Relaxed structures: Ag2Cu7

Films of Ag2Cu7 were cut with (001) or (110) faces. Each has the bulk's composition, and bare surfaces. The in-plane lattice was held at the bulk's, and all atoms relaxed.

Ag2Cu7 (Immm), relaxed in r2SCAN:
{"group": "Immm", "cell": {"a": 2.717, "b": 3.306, "c": 25.7}, "sites": [["Ag", "4i", 0, 0, 0.2123], ["Cu", "2a", 0, 0, 0], ["Cu", "4i", 0, 0, 0.1006], ["Cu", "4i", 0, 0, 0.3504], ["Cu", "4i", 0, 0, 0.4499]]}

Ag2Cu7 (Immm), relaxed in r2SCAN+D4:
{"group": "Immm", "cell": {"a": 2.727, "b": 3.209, "c": 25.998}, "sites": [["Ag", "4i", 0, 0, 0.2124], ["Cu", "2a", 0, 0, 0], ["Cu", "4i", 0, 0, 0.1004], ["Cu", "4i", 0, 0, 0.3505], ["Cu", "4i", 0, 0, 0.45]]}

The (001) surface of Ag2Cu7 (Immm), 12.5 Å film, relaxed in r2SCAN:
9
Lattice="3.3203 0 0 0 2.7125 0 0 0 23.6634" pbc="T T F"
Ag 1.66 1.356 6.433
Cu 0 0 8
Cu 1.66 1.356 9.27
Cu 0 0 10.551
Cu 1.66 1.356 11.832
Cu 0 0 13.112
Cu 1.66 1.356 14.394
Cu 0 0 15.664
Ag 1.66 1.356 17.23

The (001) surface of Ag2Cu7 (Immm), 12.5 Å film, relaxed in PBEsol:
9
Lattice="3.3792 0 0 0 2.6814 0 0 0 23.6634" pbc="T T F"
Ag 1.69 1.341 6.535
Cu 0 0 8.05
Cu 1.69 1.341 9.301
Cu 0 0 10.569
Cu 1.69 1.341 11.832
Cu 0 0 13.094
Cu 1.69 1.341 14.362
Cu 0 0 15.614
Ag 1.69 1.341 17.128

The (001) surface of Ag2Cu7 (Immm), 12.5 Å film, relaxed in r2SCAN+D4:
9
Lattice="3.2096 0 0 0 2.7264 0 0 0 23.6634" pbc="T T F"
Ag 1.605 1.363 6.338
Cu 0 0 7.943
Cu 1.605 1.363 9.239
Cu 0 0 10.532
Cu 1.605 1.363 11.832
Cu 0 0 13.131
Cu 1.605 1.363 14.425
Cu 0 0 15.72
Ag 1.605 1.363 17.326

The (110) surface of Ag2Cu7 (Immm), 8.4 Å film, relaxed in r2SCAN:
36
Lattice="4.287 0 0 -2.1435 12.8165 0 0 0 19.3016" pbc="T T F"
Ag 1.594 5.407 6.37
Ag -0.55 7.41 6.37
Cu 1.759 0 6.583
Cu 3.895 1.277 6.592
Cu 1.735 2.568 6.585
Cu -0.44 3.795 6.57
Cu 1.704 9.021 6.57
Cu -0.409 10.249 6.585
Cu 1.751 11.54 6.592
Ag 3.324 5.493 8.534
Ag 1.18 7.324 8.534
Cu 3.326 0 8.633
Cu 1.182 1.298 8.627
Cu 3.32 2.609 8.644
Cu 1.184 3.909 8.602
Cu -0.96 8.907 8.602
Cu 1.176 10.207 8.644
Cu -0.961 11.519 8.627
Cu 0.667 0 10.668
Cu 2.811 1.298 10.675
Cu 0.673 2.609 10.657
Cu 2.809 3.909 10.699
Cu 0.666 8.907 10.699
Cu -1.47 10.207 10.657
Cu 0.667 11.519 10.675
Ag 0.669 5.493 10.768
Ag 2.813 7.324 10.768
Cu 2.234 0 12.718
Cu 0.098 1.277 12.71
Cu 2.258 2.568 12.717
Cu 0.146 3.795 12.731
Cu 2.289 9.021 12.731
Cu 0.115 10.249 12.717
Cu 2.242 11.54 12.71
Ag 2.399 5.407 12.931
Ag 0.256 7.41 12.931

The (110) surface of Ag2Cu7 (Immm), 8.4 Å film, relaxed in PBEsol:
36
Lattice="4.3139 0 0 -2.1569 12.5094 0 0 0 19.3016" pbc="T T F"
Ag 1.691 5.313 6.36
Ag -0.466 7.196 6.36
Cu 1.838 0 6.597
Cu 3.988 1.264 6.602
Cu 1.814 2.543 6.593
Cu -0.373 3.765 6.563
Cu 1.784 8.744 6.563
Cu -0.343 9.966 6.593
Cu 1.831 11.245 6.602
Ag 3.363 5.385 8.54
Ag 1.206 7.124 8.54
Cu 3.374 0 8.636
Cu 1.216 1.286 8.632
Cu 3.367 2.582 8.641
Cu 1.213 3.865 8.602
Cu -0.944 8.644 8.602
Cu 1.21 9.928 8.641
Cu -0.941 11.224 8.632
Cu 0.644 0 10.665
Cu 2.802 1.286 10.669
Cu 0.651 2.582 10.66
Cu 2.805 3.865 10.7
Cu 0.648 8.644 10.7
Cu -1.505 9.928 10.66
Cu 0.645 11.224 10.669
Ag 0.655 5.385 10.762
Ag 2.812 7.124 10.762
Cu 2.18 0 12.705
Cu 0.03 1.264 12.699
Cu 2.204 2.543 12.709
Cu 0.077 3.765 12.739
Cu 2.234 8.744 12.739
Cu 0.047 9.966 12.709
Cu 2.187 11.245 12.699
Ag 2.327 5.313 12.941
Ag 0.17 7.196 12.941

The (110) surface of Ag2Cu7 (Immm), 8.4 Å film, relaxed in r2SCAN+D4:
36
Lattice="4.2078 0 0 -2.1039 12.9965 0 0 0 19.3016" pbc="T T F"
Ag 1.448 5.479 6.422
Ag -0.656 7.517 6.422
Cu 1.61 0 6.583
Cu 3.706 1.289 6.599
Cu 1.585 2.586 6.592
Cu -0.551 3.833 6.599
Cu 1.553 9.164 6.599
Cu -0.519 10.411 6.592
Cu 1.602 11.707 6.599
Cu 3.222 0 8.637
Cu 1.118 1.304 8.627
Cu 1.12 3.941 8.61
Ag 3.22 5.561 8.553
Ag 1.116 7.436 8.553
Cu -0.984 9.055 8.61
Cu -0.986 11.693 8.627
Cu 3.215 2.624 8.655
Cu 1.111 10.373 8.655
Cu 0.704 2.624 10.646
Cu -1.4 10.373 10.646
Cu 0.697 0 10.665
Cu 2.801 1.304 10.675
Cu 2.8 3.941 10.691
Ag 0.699 5.561 10.748
Ag 2.803 7.436 10.748
Cu 0.696 9.055 10.691
Cu 0.697 11.693 10.675
Cu 2.309 0 12.718
Cu 0.213 1.289 12.703
Cu 2.334 2.586 12.709
Cu 0.262 3.833 12.703
Cu 2.366 9.164 12.703
Cu 0.23 10.411 12.709
Cu -1.891 11.707 12.703
Ag 2.471 5.479 12.879
Ag 0.367 7.517 12.879
